Tetragonal HfCoPdIn from first principles

This crystal was derived from HfCoPdIn (F-43m) by rearranging the Co and Pd atoms into a pattern of space group P4/nmm.

Method
PBEsol: plane-wave DFT (VASP), gave the structure
PET-OMat-S: machine-learned potential, relaxed for itself
r2SCAN: meta-GGA DFT (VASP), at the PBEsol geometry

Computing times, on virtual CPUs of a shared Intel Xeon server
Method | k-points | One run
PBEsol (VASP) | 8×8×6 | not given
r2SCAN (VASP) | 8×8×6 | not given
v2-sregTM (VASP) | 8×8×6 | not given
PET-OMat-S | n/a | under 1 s on 1 CPU
PBEsol+DMFT (w2dynamics) | 8×8×6 | 13 min on 8 CPUs
One run is the wall time to compute the 8-atom cell from scratch, at fixed geometry with those k-points, plus any analysis of its bands, orbitals and charges, which differs between methods. DMFT's k-points and times are for primitive cells, which can have fewer atoms, and one run covers its bands and all the iterations of its loop.

The density of states is a broadened average over interpolated bands, and can be 20% or more from the value at the Fermi level itself. The spins were started parallel, and another order may lie lower.

Structure
The crystal is tetragonal (P4/nmm). Its primitive cell in JSON:
{"lattice_angstrom": [[3.0905, 3.0905, 0.0], [-3.0905, 3.0905, 0.0], [0.0, 0.0, 6.6415]], "species": ["Co", "Co", "Pd", "Pd", "In", "In", "Hf", "Hf"], "fractional": [[0.5, 0.0, 0.75], [0.0, 0.5, 0.75], [0.0, 0.5, 0.25], [0.5, 0.0, 0.25], [0.0, 0.0, 0.5133], [0.5, 0.5, 0.9867], [0.0, 0.0, 0.9787], [0.5, 0.5, 0.5213]]}

Stability
At 0 K, PET-OMat-S finds no imaginary vibration in a supercell of 64 atoms.

Properties
Property | PBEsol | PET-OMat-S | r2SCAN
Formation energy (eV/atom) | −0.523 | −0.486 | n/a
Spin moment per atom (μB) | 0.18 | n/a | 0.34
Volume per atom (Å³) | 15.86 | 16.57 | n/a
Bulk modulus (GPa) | n/a | 146 | n/a
Density of states within 0.4 eV of E_F (states/eV per atom) | 0.61 | n/a | 0.41

It has no band gap in PBEsol. r2SCAN-L in the program VASP has no result, as it failed a test of convergence. Dynamical mean-field theory (PBEsol+DMFT in w2dynamics; U = 7.3 eV and J = 0.88 eV on Co d; U = 5.1 eV and J = 0.7 eV on Pd d) describes the paramagnet at 600 K. Such results depend on U and J. The paramagnet is a metal whose quasiparticles are damped, so its mass enhancement is rough. It has a mass enhancement of 1.7 and no large unscreened d moment.